Trigonal Ta2NbSiC2 from first principles

Ta2NbSiC2 was derived from Ta2NbAlC2 (P3m1; itself made from Ta3AlC2 by substitution) by replacing Al by Si.

Method
We optimised the atoms and lattice with plane-wave PBE in GPAW, keeping the symmetry. For comparison we relaxed it with the machine-learned potential PET-OMAD-S.

Computing times, on virtual CPUs of a shared server
Method | k-points | One run
PBE (GPAW) | 11×11×2 | 2 min on 4 CPUs
PET-OMAD-S | n/a | under 1 s on 1 CPU
One run is the wall time to compute the 12-atom cell from scratch, at fixed geometry with those k-points, plus any analysis of its bands, orbitals and charges, which differs between methods.

The density of states is a broadened average over interpolated bands, and can be 20% or more from the value at the Fermi level itself. The formation energy's elemental references include diamond-cubic C.

Structure
The crystal is trigonal (P3m1). Its primitive cell in fractional coordinates:
a, b, c = 3.159, 3.159, 18.035 Å; α, β, γ = 90°, 90°, 120°
C 0.6667 0.3333 0.4269
C 0.6667 0.3333 0.0726
C 0.3333 0.6667 0.5725
C 0.3333 0.6667 0.9279
Si 0 0 0.2502
Si 0 0 0.7498
Nb 0.6667 0.3333 0.6398
Nb 0 0 0.5001
Ta 0.3333 0.6667 0.1408
Ta 0.3333 0.6667 0.3594
Ta 0.6667 0.3333 0.8597
Ta 0 0 0.0003

Stability
At 0 K, PET-OMAD-S finds no imaginary vibration in a supercell of 48 atoms.

Properties
Property | Method and value
Formation energy (eV/atom) | PBE gives −0.580, PET-OMAD-S gives −0.629
Volume per atom (Å³) | PBE gives 12.99, PET-OMAD-S gives 12.68
Bulk modulus (GPa) | PET-OMAD-S gives 229
Density of states within 0.4 eV of E_F (states/eV per atom) | PBE gives 0.47

It has no band gap in PBE, and the states at the Fermi level are mainly Ta d and Nb d.